Relaxed structures: C3S8

Hydrostatic pressure was applied to C3S8. The atoms and the lattice relaxed at each pressure.

C3S8 (P-1), relaxed in rVV10 (our DFT code):
{"group": "P-1", "cell": {"a": 4.341, "b": 9.103, "c": 11.738, "alpha": 102.08, "beta": 96.43, "gamma": 92.91}, "sites": [["C", "2i", 0.2857, 0.1364, 0.2037], ["C", "2i", 0.3217, 0.2077, 0.3201], ["C", "2i", 0.3565, 0.032, 0.6885], ["S", "2i", 0.0601, 0.1917, 0.0866], ["S", "2i", 0.1353, 0.1644, 0.655], ["S", "2i", 0.1456, 0.3714, 0.3842], ["S", "2i", 0.1625, 0.5637, 0.1744], ["S", "2i", 0.3176, 0.3803, 0.061], ["S", "2i", 0.3962, 0.5502, 0.3384], ["S", "2i", 0.4444, 0.8774, 0.5844], ["S", "2i", 0.4735, 0.9693, 0.1695]]}

C3S8 (P-1), relaxed in optPBE-vdW (VASP):
{"group": "P-1", "cell": {"a": 4.466, "b": 9.216, "c": 11.943, "alpha": 101.65, "beta": 96.46, "gamma": 92.28}, "sites": [["C", "2i", 0.2902, 0.1378, 0.2048], ["C", "2i", 0.3262, 0.2078, 0.319], ["C", "2i", 0.3575, 0.0296, 0.6891], ["S", "2i", 0.0685, 0.1932, 0.0903], ["S", "2i", 0.1399, 0.1601, 0.6569], ["S", "2i", 0.1536, 0.3694, 0.3813], ["S", "2i", 0.1679, 0.5579, 0.1742], ["S", "2i", 0.3167, 0.377, 0.0635], ["S", "2i", 0.3935, 0.5436, 0.3347], ["S", "2i", 0.4444, 0.877, 0.5877], ["S", "2i", 0.4752, 0.9732, 0.1718]]}

C3S8 (P-1), relaxed in r2SCAN+rVV10 (our DFT code):
{"group": "P-1", "cell": {"a": 4.321, "b": 9.103, "c": 11.715, "alpha": 101.72, "beta": 96.03, "gamma": 92.9}, "sites": [["C", "2i", 0.2877, 0.1377, 0.2048], ["C", "2i", 0.3228, 0.2078, 0.3206], ["C", "2i", 0.3583, 0.0305, 0.6883], ["S", "2i", 0.0639, 0.1939, 0.0893], ["S", "2i", 0.1371, 0.1619, 0.6557], ["S", "2i", 0.1471, 0.3701, 0.3837], ["S", "2i", 0.1635, 0.5595, 0.1755], ["S", "2i", 0.3173, 0.3796, 0.0634], ["S", "2i", 0.3922, 0.5456, 0.337], ["S", "2i", 0.4472, 0.8779, 0.5852], ["S", "2i", 0.4737, 0.9722, 0.1711]]}

C3S8 (P-1), relaxed in HSE06+D3(BJ) (our DFT code):
{"group": "P-1", "cell": {"a": 4.299, "b": 9.016, "c": 11.646, "alpha": 101.66, "beta": 96.29, "gamma": 92.77}, "sites": [["C", "2i", 0.2881, 0.1379, 0.2043], ["C", "2i", 0.3228, 0.2081, 0.3201], ["C", "2i", 0.3569, 0.0304, 0.6882], ["S", "2i", 0.0634, 0.1944, 0.0881], ["S", "2i", 0.1354, 0.1626, 0.6548], ["S", "2i", 0.1461, 0.3711, 0.3833], ["S", "2i", 0.1621, 0.5599, 0.1755], ["S", "2i", 0.3177, 0.3805, 0.0637], ["S", "2i", 0.3926, 0.5458, 0.3366], ["S", "2i", 0.4454, 0.8777, 0.5852], ["S", "2i", 0.4756, 0.9719, 0.1709]]}

C3S8 (P-1), relaxed in LDA (CP2K):
{"group": "P-1", "cell": {"a": 4.173, "b": 8.799, "c": 11.313, "alpha": 101.66, "beta": 96.25, "gamma": 93.95}, "sites": [["C", "2i", 0.2793, 0.1362, 0.2036], ["C", "2i", 0.3147, 0.2079, 0.3238], ["C", "2i", 0.3588, 0.0339, 0.6861], ["S", "2i", 0.0482, 0.1937, 0.0853], ["S", "2i", 0.1338, 0.3724, 0.3883], ["S", "2i", 0.1359, 0.17, 0.6502], ["S", "2i", 0.1533, 0.5725, 0.1761], ["S", "2i", 0.3148, 0.3886, 0.0611], ["S", "2i", 0.3972, 0.5571, 0.3427], ["S", "2i", 0.4478, 0.8788, 0.5788], ["S", "2i", 0.4697, 0.9672, 0.1686]]}

C3S8 (P-1), at 1.5 GPa, relaxed in r2SCAN+D3(BJ) (our DFT code):
{"group": "P-1", "cell": {"a": 4.151, "b": 8.981, "c": 11.443, "alpha": 102.55, "beta": 95.44, "gamma": 93.38}, "sites": [["C", "2i", 0.2813, 0.1334, 0.2024], ["C", "2i", 0.3171, 0.2063, 0.3212], ["C", "2i", 0.3572, 0.0345, 0.689], ["S", "2i", 0.052, 0.1901, 0.0855], ["S", "2i", 0.1306, 0.1669, 0.6553], ["S", "2i", 0.1362, 0.3714, 0.3862], ["S", "2i", 0.1605, 0.5612, 0.1746], ["S", "2i", 0.3201, 0.3773, 0.0595], ["S", "2i", 0.396, 0.5487, 0.3392], ["S", "2i", 0.4482, 0.879, 0.5827], ["S", "2i", 0.4696, 0.9644, 0.1674]]}

C3S8 (P-1), at 1.5 GPa, relaxed in rVV10 (our DFT code):
{"group": "P-1", "cell": {"a": 4.175, "b": 9.005, "c": 11.488, "alpha": 102.8, "beta": 95.77, "gamma": 93.38}, "sites": [["C", "2i", 0.2791, 0.1328, 0.2016], ["C", "2i", 0.3158, 0.2065, 0.3208], ["C", "2i", 0.3546, 0.0348, 0.6891], ["S", "2i", 0.0471, 0.1888, 0.0837], ["S", "2i", 0.1273, 0.1679, 0.6549], ["S", "2i", 0.1338, 0.3726, 0.3864], ["S", "2i", 0.16, 0.5652, 0.1735], ["S", "2i", 0.3206, 0.3777, 0.0573], ["S", "2i", 0.4006, 0.5527, 0.3404], ["S", "2i", 0.4453, 0.8779, 0.582], ["S", "2i", 0.4698, 0.9627, 0.1661]]}

C3S8 (P-1), at 1.5 GPa, relaxed in optPBE-vdW (VASP):
{"group": "P-1", "cell": {"a": 4.246, "b": 9.062, "c": 11.6, "alpha": 102.46, "beta": 95.79, "gamma": 93.05}, "sites": [["C", "2i", 0.2817, 0.1338, 0.2024], ["C", "2i", 0.3182, 0.2066, 0.3202], ["C", "2i", 0.3559, 0.0336, 0.6893], ["S", "2i", 0.0529, 0.19, 0.0859], ["S", "2i", 0.1309, 0.1653, 0.6558], ["S", "2i", 0.1379, 0.3712, 0.3845], ["S", "2i", 0.1635, 0.5617, 0.1736], ["S", "2i", 0.3207, 0.3763, 0.0593], ["S", "2i", 0.3977, 0.5486, 0.3383], ["S", "2i", 0.4461, 0.8779, 0.584], ["S", "2i", 0.4706, 0.9654, 0.1678]]}

C3S8 (P-1), at 1.5 GPa, relaxed in r2SCAN+rVV10 (our DFT code):
{"group": "P-1", "cell": {"a": 4.141, "b": 8.982, "c": 11.437, "alpha": 102.57, "beta": 95.35, "gamma": 93.46}, "sites": [["C", "2i", 0.2803, 0.133, 0.2024], ["C", "2i", 0.3162, 0.206, 0.3213], ["C", "2i", 0.3572, 0.0347, 0.6891], ["S", "2i", 0.0499, 0.1898, 0.0857], ["S", "2i", 0.1298, 0.1671, 0.6555], ["S", "2i", 0.1345, 0.3711, 0.3863], ["S", "2i", 0.1604, 0.5612, 0.1745], ["S", "2i", 0.3202, 0.3768, 0.0592], ["S", "2i", 0.3964, 0.5486, 0.3394], ["S", "2i", 0.4486, 0.8792, 0.5826], ["S", "2i", 0.4687, 0.9638, 0.1673]]}

C3S8 (P-1), at 1.5 GPa, relaxed in HSE06+D3(BJ) (our DFT code):
{"group": "P-1", "cell": {"a": 4.112, "b": 8.888, "c": 11.346, "alpha": 102.43, "beta": 95.46, "gamma": 93.41}, "sites": [["C", "2i", 0.2801, 0.1338, 0.2023], ["C", "2i", 0.3158, 0.2067, 0.3212], ["C", "2i", 0.3561, 0.0342, 0.6887], ["S", "2i", 0.0492, 0.191, 0.0847], ["S", "2i", 0.1279, 0.1673, 0.6542], ["S", "2i", 0.133, 0.3726, 0.3865], ["S", "2i", 0.1583, 0.5624, 0.175], ["S", "2i", 0.3209, 0.3791, 0.0598], ["S", "2i", 0.3966, 0.5495, 0.3394], ["S", "2i", 0.447, 0.8787, 0.5822], ["S", "2i", 0.4702, 0.964, 0.1672]]}

C3S8 (P-1), at 1.5 GPa, relaxed in LDA (CP2K):
{"group": "P-1", "cell": {"a": 4.024, "b": 8.723, "c": 11.133, "alpha": 102.36, "beta": 95.56, "gamma": 94.28}, "sites": [["C", "2i", 0.2725, 0.1318, 0.2015], ["C", "2i", 0.3078, 0.2058, 0.3237], ["C", "2i", 0.3576, 0.0371, 0.6873], ["S", "2i", 0.0357, 0.1902, 0.083], ["S", "2i", 0.1209, 0.3724, 0.3896], ["S", "2i", 0.1286, 0.1733, 0.6503], ["S", "2i", 0.15, 0.5729, 0.1755], ["S", "2i", 0.3182, 0.3852, 0.0583], ["S", "2i", 0.4002, 0.558, 0.3441], ["S", "2i", 0.4501, 0.88, 0.5775], ["S", "2i", 0.4653, 0.9598, 0.1654]]}

C3S8 (P-1), at 3 GPa, relaxed in r2SCAN+D3(BJ) (our DFT code):
{"group": "P-1", "cell": {"a": 4.033, "b": 8.898, "c": 11.274, "alpha": 103.08, "beta": 94.99, "gamma": 93.77}, "sites": [["C", "2i", 0.2764, 0.13, 0.2012], ["C", "2i", 0.3129, 0.2048, 0.3219], ["C", "2i", 0.3566, 0.0376, 0.6892], ["S", "2i", 0.0418, 0.1874, 0.0841], ["S", "2i", 0.1262, 0.1706, 0.6548], ["S", "2i", 0.128, 0.3718, 0.3879], ["S", "2i", 0.158, 0.5621, 0.1741], ["S", "2i", 0.3215, 0.3751, 0.057], ["S", "2i", 0.3993, 0.5504, 0.3406], ["S", "2i", 0.4492, 0.8802, 0.5808], ["S", "2i", 0.4657, 0.9583, 0.1653]]}

C3S8 (P-1), at 3 GPa, relaxed in rVV10 (our DFT code):
{"group": "P-1", "cell": {"a": 4.064, "b": 8.939, "c": 11.33, "alpha": 103.27, "beta": 95.21, "gamma": 93.69}, "sites": [["C", "2i", 0.2743, 0.1297, 0.2007], ["C", "2i", 0.3122, 0.2051, 0.3214], ["C", "2i", 0.3541, 0.0375, 0.6895], ["S", "2i", 0.0364, 0.1864, 0.0831], ["S", "2i", 0.1231, 0.171, 0.6547], ["S", "2i", 0.1263, 0.3727, 0.3881], ["S", "2i", 0.1574, 0.5653, 0.1729], ["S", "2i", 0.3209, 0.3749, 0.0548], ["S", "2i", 0.4036, 0.5534, 0.3413], ["S", "2i", 0.446, 0.8789, 0.5804], ["S", "2i", 0.4656, 0.9571, 0.1642]]}

C3S8 (P-1), at 3 GPa, relaxed in optPBE-vdW (VASP):
{"group": "P-1", "cell": {"a": 4.112, "b": 8.97, "c": 11.402, "alpha": 102.97, "beta": 95.29, "gamma": 93.52}, "sites": [["C", "2i", 0.2771, 0.131, 0.2011], ["C", "2i", 0.3141, 0.2057, 0.3211], ["C", "2i", 0.3546, 0.0361, 0.6895], ["S", "2i", 0.0423, 0.1879, 0.0842], ["S", "2i", 0.1251, 0.1687, 0.6552], ["S", "2i", 0.129, 0.372, 0.3865], ["S", "2i", 0.1604, 0.5636, 0.1732], ["S", "2i", 0.3225, 0.3752, 0.0567], ["S", "2i", 0.4014, 0.5512, 0.3402], ["S", "2i", 0.4468, 0.8787, 0.5817], ["S", "2i", 0.4678, 0.9601, 0.1655]]}

C3S8 (P-1), at 3 GPa, relaxed in r2SCAN+rVV10 (our DFT code):
{"group": "P-1", "cell": {"a": 4.027, "b": 8.903, "c": 11.275, "alpha": 103.12, "beta": 94.91, "gamma": 93.82}, "sites": [["C", "2i", 0.2761, 0.1297, 0.2012], ["C", "2i", 0.3126, 0.2046, 0.3218], ["C", "2i", 0.3562, 0.0376, 0.6893], ["S", "2i", 0.0403, 0.1872, 0.0843], ["S", "2i", 0.1252, 0.1705, 0.6549], ["S", "2i", 0.1267, 0.3715, 0.3878], ["S", "2i", 0.1579, 0.5621, 0.174], ["S", "2i", 0.3215, 0.3746, 0.0567], ["S", "2i", 0.3996, 0.5502, 0.3407], ["S", "2i", 0.4492, 0.8802, 0.5808], ["S", "2i", 0.4656, 0.958, 0.1651]]}

C3S8 (P-1), at 3 GPa, relaxed in HSE06+D3(BJ) (our DFT code):
{"group": "P-1", "cell": {"a": 3.993, "b": 8.801, "c": 11.177, "alpha": 102.92, "beta": 94.97, "gamma": 93.85}, "sites": [["C", "2i", 0.2755, 0.1303, 0.2009], ["C", "2i", 0.3111, 0.2049, 0.3219], ["C", "2i", 0.3555, 0.0374, 0.6891], ["S", "2i", 0.0395, 0.1884, 0.0831], ["S", "2i", 0.1234, 0.1711, 0.6537], ["S", "2i", 0.1237, 0.3725, 0.3883], ["S", "2i", 0.155, 0.5636, 0.1748], ["S", "2i", 0.3224, 0.3775, 0.0575], ["S", "2i", 0.399, 0.5512, 0.341], ["S", "2i", 0.4487, 0.8802, 0.5803], ["S", "2i", 0.467, 0.958, 0.165]]}

C3S8 (P-1), at 3 GPa, relaxed in LDA (CP2K):
{"group": "P-1", "cell": {"a": 3.925, "b": 8.668, "c": 11.014, "alpha": 102.91, "beta": 95.08, "gamma": 94.53}, "sites": [["C", "2i", 0.2683, 0.1284, 0.2002], ["C", "2i", 0.3044, 0.2043, 0.3238], ["C", "2i", 0.3563, 0.0395, 0.688], ["S", "2i", 0.0255, 0.1875, 0.0823], ["S", "2i", 0.1135, 0.3724, 0.3906], ["S", "2i", 0.1233, 0.1757, 0.6502], ["S", "2i", 0.1475, 0.5728, 0.1751], ["S", "2i", 0.319, 0.3822, 0.0562], ["S", "2i", 0.4036, 0.5585, 0.3448], ["S", "2i", 0.4504, 0.8807, 0.5765], ["S", "2i", 0.4618, 0.9539, 0.1634]]}

C3S8 (P-1), at 4.5 GPa, relaxed in r2SCAN+D3(BJ) (our DFT code):
{"group": "P-1", "cell": {"a": 3.946, "b": 8.835, "c": 11.149, "alpha": 103.51, "beta": 94.61, "gamma": 94.06}, "sites": [["C", "2i", 0.2731, 0.1272, 0.2002], ["C", "2i", 0.3102, 0.2035, 0.3223], ["C", "2i", 0.356, 0.04, 0.6896], ["S", "2i", 0.0336, 0.1853, 0.0833], ["S", "2i", 0.122, 0.3718, 0.3891], ["S", "2i", 0.1229, 0.1734, 0.6545], ["S", "2i", 0.1558, 0.5625, 0.1737], ["S", "2i", 0.3219, 0.3731, 0.0549], ["S", "2i", 0.4019, 0.5513, 0.3415], ["S", "2i", 0.4497, 0.8811, 0.5795], ["S", "2i", 0.4628, 0.9534, 0.1636]]}

C3S8 (P-1), at 4.5 GPa, relaxed in rVV10 (our DFT code):
{"group": "P-1", "cell": {"a": 3.98, "b": 8.888, "c": 11.211, "alpha": 103.71, "beta": 94.79, "gamma": 93.93}, "sites": [["C", "2i", 0.2716, 0.1271, 0.1998], ["C", "2i", 0.3103, 0.204, 0.3219], ["C", "2i", 0.3531, 0.0396, 0.6899], ["S", "2i", 0.0283, 0.1845, 0.0828], ["S", "2i", 0.1194, 0.1733, 0.6545], ["S", "2i", 0.121, 0.3728, 0.3892], ["S", "2i", 0.1557, 0.5652, 0.1723], ["S", "2i", 0.3212, 0.3723, 0.0526], ["S", "2i", 0.4065, 0.5537, 0.3419], ["S", "2i", 0.4461, 0.8796, 0.5792], ["S", "2i", 0.4633, 0.9525, 0.1625]]}

C3S8 (P-1), at 4.5 GPa, relaxed in optPBE-vdW (VASP):
{"group": "P-1", "cell": {"a": 4.014, "b": 8.903, "c": 11.26, "alpha": 103.4, "beta": 94.87, "gamma": 93.85}, "sites": [["C", "2i", 0.2737, 0.1284, 0.2002], ["C", "2i", 0.3113, 0.2045, 0.3217], ["C", "2i", 0.3537, 0.0384, 0.6896], ["S", "2i", 0.0333, 0.186, 0.0836], ["S", "2i", 0.1211, 0.1714, 0.6546], ["S", "2i", 0.1225, 0.3721, 0.388], ["S", "2i", 0.1576, 0.5643, 0.1729], ["S", "2i", 0.3227, 0.3734, 0.0546], ["S", "2i", 0.4044, 0.5524, 0.3412], ["S", "2i", 0.4471, 0.8795, 0.5801], ["S", "2i", 0.465, 0.9552, 0.1637]]}

C3S8 (P-1), at 4.5 GPa, relaxed in r2SCAN+rVV10 (our DFT code):
{"group": "P-1", "cell": {"a": 3.941, "b": 8.843, "c": 11.156, "alpha": 103.56, "beta": 94.55, "gamma": 94.1}, "sites": [["C", "2i", 0.2729, 0.127, 0.2002], ["C", "2i", 0.3101, 0.2033, 0.3223], ["C", "2i", 0.3556, 0.0399, 0.6897], ["S", "2i", 0.032, 0.1851, 0.0838], ["S", "2i", 0.121, 0.3715, 0.389], ["S", "2i", 0.1221, 0.1733, 0.6546], ["S", "2i", 0.1558, 0.5624, 0.1736], ["S", "2i", 0.3217, 0.3725, 0.0546], ["S", "2i", 0.4024, 0.551, 0.3414], ["S", "2i", 0.4496, 0.8811, 0.5794], ["S", "2i", 0.4626, 0.9531, 0.1634]]}

C3S8 (P-1), at 4.5 GPa, relaxed in HSE06+D3(BJ) (our DFT code):
{"group": "P-1", "cell": {"a": 3.903, "b": 8.739, "c": 11.06, "alpha": 103.37, "beta": 94.59, "gamma": 94.17}, "sites": [["C", "2i", 0.2723, 0.1274, 0.2], ["C", "2i", 0.3083, 0.2035, 0.3223], ["C", "2i", 0.3548, 0.0399, 0.6893], ["S", "2i", 0.0312, 0.1862, 0.0825], ["S", "2i", 0.1174, 0.3725, 0.3896], ["S", "2i", 0.1198, 0.1739, 0.6533], ["S", "2i", 0.1527, 0.564, 0.1746], ["S", "2i", 0.3231, 0.3754, 0.0556], ["S", "2i", 0.4017, 0.5521, 0.342], ["S", "2i", 0.4496, 0.8813, 0.5788], ["S", "2i", 0.4641, 0.9529, 0.1634]]}

C3S8 (P-1), at 4.5 GPa, relaxed in LDA (CP2K):
{"group": "P-1", "cell": {"a": 3.846, "b": 8.625, "c": 10.92, "alpha": 103.45, "beta": 94.67, "gamma": 94.71}, "sites": [["C", "2i", 0.265, 0.125, 0.1992], ["C", "2i", 0.302, 0.2026, 0.3239], ["C", "2i", 0.3554, 0.0419, 0.6886], ["S", "2i", 0.0162, 0.1849, 0.0824], ["S", "2i", 0.1078, 0.372, 0.3915], ["S", "2i", 0.1196, 0.1781, 0.6502], ["S", "2i", 0.1457, 0.5718, 0.1746], ["S", "2i", 0.3186, 0.3784, 0.0539], ["S", "2i", 0.4066, 0.5581, 0.3452], ["S", "2i", 0.4508, 0.8815, 0.5755], ["S", "2i", 0.4584, 0.9482, 0.1616]]}

C3S8 (P-1), at 6 GPa, relaxed in r2SCAN+D3(BJ) (our DFT code):
{"group": "P-1", "cell": {"a": 3.873, "b": 8.786, "c": 11.055, "alpha": 103.92, "beta": 94.31, "gamma": 94.29}, "sites": [["C", "2i", 0.2706, 0.1248, 0.1994], ["C", "2i", 0.3084, 0.2024, 0.3226], ["C", "2i", 0.3556, 0.042, 0.6899], ["S", "2i", 0.0261, 0.1835, 0.0832], ["S", "2i", 0.1175, 0.3718, 0.39], ["S", "2i", 0.1204, 0.1758, 0.6541], ["S", "2i", 0.1539, 0.5625, 0.1734], ["S", "2i", 0.3216, 0.3709, 0.0531], ["S", "2i", 0.4046, 0.5517, 0.342], ["S", "2i", 0.4499, 0.8819, 0.5783], ["S", "2i", 0.46, 0.949, 0.1622]]}

C3S8 (P-1), at 6 GPa, relaxed in rVV10 (our DFT code):
{"group": "P-1", "cell": {"a": 3.911, "b": 8.844, "c": 11.116, "alpha": 104.06, "beta": 94.42, "gamma": 94.15}, "sites": [["C", "2i", 0.2691, 0.1249, 0.1991], ["C", "2i", 0.3085, 0.2029, 0.3223], ["C", "2i", 0.3528, 0.0415, 0.6904], ["S", "2i", 0.0206, 0.1831, 0.083], ["S", "2i", 0.1166, 0.3727, 0.3902], ["S", "2i", 0.1169, 0.1756, 0.6546], ["S", "2i", 0.1542, 0.5649, 0.1718], ["S", "2i", 0.3208, 0.3699, 0.0506], ["S", "2i", 0.4089, 0.5539, 0.3422], ["S", "2i", 0.4466, 0.8805, 0.5782], ["S", "2i", 0.4607, 0.9486, 0.1611]]}

C3S8 (P-1), at 6 GPa, relaxed in optPBE-vdW (VASP):
{"group": "P-1", "cell": {"a": 3.935, "b": 8.849, "c": 11.15, "alpha": 103.76, "beta": 94.5, "gamma": 94.13}, "sites": [["C", "2i", 0.2707, 0.1259, 0.1995], ["C", "2i", 0.309, 0.2033, 0.3222], ["C", "2i", 0.3533, 0.0406, 0.6901], ["S", "2i", 0.0252, 0.1843, 0.0835], ["S", "2i", 0.1171, 0.372, 0.3892], ["S", "2i", 0.1184, 0.1741, 0.6545], ["S", "2i", 0.1554, 0.5644, 0.1725], ["S", "2i", 0.3226, 0.3714, 0.0527], ["S", "2i", 0.4068, 0.5529, 0.3418], ["S", "2i", 0.4478, 0.8806, 0.5789], ["S", "2i", 0.4621, 0.9508, 0.1622]]}

C3S8 (P-1), at 6 GPa, relaxed in r2SCAN+rVV10 (our DFT code):
{"group": "P-1", "cell": {"a": 3.87, "b": 8.796, "c": 11.062, "alpha": 103.97, "beta": 94.25, "gamma": 94.32}, "sites": [["C", "2i", 0.2704, 0.1245, 0.1994], ["C", "2i", 0.3083, 0.2021, 0.3226], ["C", "2i", 0.3553, 0.0421, 0.69], ["S", "2i", 0.0244, 0.1833, 0.0837], ["S", "2i", 0.1166, 0.3715, 0.3899], ["S", "2i", 0.1198, 0.1758, 0.6543], ["S", "2i", 0.154, 0.5622, 0.1731], ["S", "2i", 0.3212, 0.3701, 0.0527], ["S", "2i", 0.405, 0.5514, 0.3419], ["S", "2i", 0.4499, 0.8819, 0.5783], ["S", "2i", 0.4597, 0.9486, 0.1621]]}

C3S8 (P-1), at 6 GPa, relaxed in HSE06+D3(BJ) (our DFT code):
{"group": "P-1", "cell": {"a": 3.832, "b": 8.689, "c": 10.963, "alpha": 103.76, "beta": 94.29, "gamma": 94.42}, "sites": [["C", "2i", 0.2696, 0.125, 0.1992], ["C", "2i", 0.3059, 0.2023, 0.3227], ["C", "2i", 0.3543, 0.0419, 0.6896], ["S", "2i", 0.0239, 0.1845, 0.0822], ["S", "2i", 0.1122, 0.3723, 0.3906], ["S", "2i", 0.117, 0.1761, 0.6529], ["S", "2i", 0.1506, 0.5641, 0.1743], ["S", "2i", 0.3231, 0.3736, 0.0538], ["S", "2i", 0.4038, 0.5525, 0.3426], ["S", "2i", 0.4504, 0.8821, 0.5776], ["S", "2i", 0.4615, 0.9486, 0.1619]]}

C3S8 (P-1), at 6 GPa, relaxed in LDA (CP2K):
{"group": "P-1", "cell": {"a": 3.783, "b": 8.588, "c": 10.838, "alpha": 103.91, "beta": 94.33, "gamma": 94.86}, "sites": [["C", "2i", 0.2622, 0.1221, 0.1984], ["C", "2i", 0.3001, 0.2011, 0.3241], ["C", "2i", 0.3549, 0.044, 0.6892], ["S", "2i", 0.0074, 0.1829, 0.0828], ["S", "2i", 0.1033, 0.3716, 0.3922], ["S", "2i", 0.1166, 0.1802, 0.6503], ["S", "2i", 0.1439, 0.5709, 0.174], ["S", "2i", 0.3174, 0.3749, 0.0517], ["S", "2i", 0.4091, 0.5576, 0.3452], ["S", "2i", 0.4511, 0.8824, 0.5747], ["S", "2i", 0.4552, 0.9433, 0.1601]]}
